Relaxed structures: Ni3Fe

In Ni3Fe, one Ni atom in 24 (site 1 of 2) was replaced by Pt or Au. All runs used one cell of 32 atoms, in which the atoms and the lattice relaxed.

Pt substituting for Ni (site 1 of 2) in Ni3Fe (I4/mmm), 1 in 24, spin-polarized, relaxed in PBEsol:
{"group": "I-4m2", "cell": {"a": 7.015, "c": 14.008}, "sites": [["Fe", "8i", 0, 0.2444, 0.8775], ["Fe", "8i", 0, 0.2505, 0.3754], ["Ni", "2a", 0, 0, 0], ["Ni", "2b", 0, 0, 0.5], ["Ni", "2c", 0, 0.5, 0.25], ["Ni", "4e", 0, 0, 0.2495], ["Ni", "4f", 0, 0.5, 0.5003], ["Ni", "8g", 0.25, 0.25, 0], ["Ni", "8h", 0.2452, 0.2548, 0.25], ["Ni", "8i", 0, 0.2444, 0.6229], ["Ni", "8i", 0, 0.2513, 0.1246], ["Pt", "2d", 0, 0.5, 0.75]]}

Au substituting for Ni (site 1 of 2) in Ni3Fe (I4/mmm), 1 in 24, spin-polarized, relaxed in PBEsol:
{"group": "I-4m2", "cell": {"a": 7.017, "c": 14.068}, "sites": [["Au", "2d", 0, 0.5, 0.75], ["Fe", "8i", 0, 0.2419, 0.8788], ["Fe", "8i", 0, 0.2503, 0.3754], ["Ni", "2a", 0, 0, 0], ["Ni", "2b", 0, 0, 0.5], ["Ni", "2c", 0, 0.5, 0.25], ["Ni", "4e", 0, 0, 0.2496], ["Ni", "4f", 0, 0.5, 0.5008], ["Ni", "8g", 0.2499, 0.2499, 0.5], ["Ni", "8h", 0.2434, 0.2566, 0.25], ["Ni", "8i", 0, 0.2431, 0.6221], ["Ni", "8i", 0, 0.2517, 0.1243]]}
